Crystal record: LiZn2AlS4 (I-42m)

LiZn2AlS4 was built from NaMg2AlS4 (I-42m) by replacing Mg by Zn, then replacing Na by Li.

How was it computed?
r2SCAN: meta-GGA DFT (our DFT code), gave the structure
HSE06: hybrid DFT (our DFT code), at the r2SCAN geometry
PBEsol: plane-wave DFT (our DFT code), relaxed for itself
PET-MAD-S 1.6+D3(BJ): machine-learned potential, relaxed for itself

Computing times, on virtual CPUs of a shared Intel Xeon server
Method | k-points | One run
r2SCAN (our DFT code) | 6×6×6 | 64 s on 1 CPU
PBEsol (our DFT code) | 6×6×6 | 42 s on 1 CPU
mBJ (VASP) | 6×6×6 | not given
TM (VASP) | 6×6×6 | not given
HSE06 (our DFT code) | 3×3×3 | 51 s on 1 CPU
DSH (our DFT code) | 3×3×3 | 47 s on 1 CPU
PET-MAD-S 1.6+D3(BJ) | n/a | under 1 s on 1 CPU
One run is the wall time to compute the 8-atom cell from scratch, at fixed geometry with those k-points, plus any analysis of its bands, orbitals and charges, which differs between methods. One run of DSH (our DFT code) leaves out the run for its permittivity.

The formation energy's elemental references include the S8 molecule.

What does the calculation predict?
Property | r2SCAN | HSE06 | PBEsol | PET-MAD-S 1.6+D3(BJ)
Band gap (eV) | 3.50 | 4.12 | 2.85 | n/a
Formation energy (eV/atom) | −1.241 | n/a | −1.056 | −1.302
Volume per atom (Å³) | 19.57 | n/a | 19.27 | 19.24
Mean static permittivity | 7.5 | n/a | 7.9 | n/a
Bulk modulus (GPa) | n/a | n/a | 63 | 63
Harmonic-mean electron mass (m_e) | 0.261 | n/a | 0.237 | n/a

In r2SCAN the gap is direct; the valence edge is mainly S p; the conduction edge is mainly Zn s and S s.

What is known of its stability?
At 0 K, r2SCAN finds no imaginary vibration at the zone centre.

Where are the atoms?
{"space_group": "I-42m (No. 121)", "abc_angstrom": [5.453, 5.453, 10.531], "angles": [90, 90, 90], "sites": [["Li", "2a", 0, 0, 0], ["Zn", "4d", 0, 0.5, 0.25], ["Al", "2b", 0, 0, 0.5], ["S", "8i", 0.261, 0.261, 0.1239]]}

Li has 4 S at 2.40 Å; Al has 4 S at 2.26 Å; Zn has 4 S at 2.34 Å.